Monoclinic Cd3Hg3S2Te4 from first principles

The starting structure is that of HgTe (F-43m), with 1/2 of the Hg replaced by Cd and 1/3 of the Te replaced by S in one ordered arrangement.

We optimised the atoms and lattice with plane-wave r2SCAN in VASP, keeping the symmetry. We then ran the hybrid PBE0 (VASP) on the result. For comparison we relaxed it with PBEsol (VASP) and the machine-learned potential PET-OMat-S+D3(BJ).

Computing times, on virtual CPUs of a shared Intel Xeon server
Method | k-points | One run
r2SCAN (VASP) | 3×5×2 | not given
r2SCAN (GPAW) | 3×5×2 | 6.3 min on 8 CPUs
PBEsol (VASP) | 3×5×2 | not given
r2SCAN+D4 (VASP) | 3×5×2 | not given
PBE0 (VASP) | 2×3×1 | not given
PET-OMat-S+D3(BJ) | n/a | under 1 s on 1 CPU
One run is the wall time to compute the 12-atom cell from scratch, at fixed geometry with those k-points, plus any analysis of its bands, orbitals and charges, which differs between methods.

Spin-orbit coupling is left out of the properties listed below, though the crystal holds Hg and Te. The formation energy's elemental references include the S8 molecule.

Band gap (eV): r2SCAN gives 0.00, PBE0 gives 0.92, PBEsol gives 0.00
Formation energy (eV/atom): r2SCAN gives −0.372, PBEsol gives −0.264, PET-OMat-S+D3(BJ) gives −0.255
Volume per atom (Å³): r2SCAN gives 32.09, PBEsol gives 31.20, PET-OMat-S+D3(BJ) gives 31.69
Bulk modulus (GPa): PET-OMat-S+D3(BJ) gives 43

It has no band gap in r2SCAN.

At 0 K, PET-OMat-S+D3(BJ) finds no imaginary vibration in a supercell of 24 atoms.

The crystal is monoclinic (Pm). Its primitive cell in fractional coordinates:
a, b, c = 7.755, 4.504, 11.025 Å; α, β, γ = 90°, 89.85°, 90°
S 0.1684 0.5 0.4136
S 0.6627 0 0.4143
Cd 0.4964 0.5 0.9995
Cd 0.666 0 0.6435
Cd 0.3313 0 0.3573
Te 0.5039 0.5 0.744
Te 0.9997 0 0.7419
Te 0.3343 0 0.098
Te 0.8327 0.5 0.0935
Hg 0.0026 0 0.9973
Hg 0.8323 0.5 0.35
Hg 0.1696 0.5 0.6471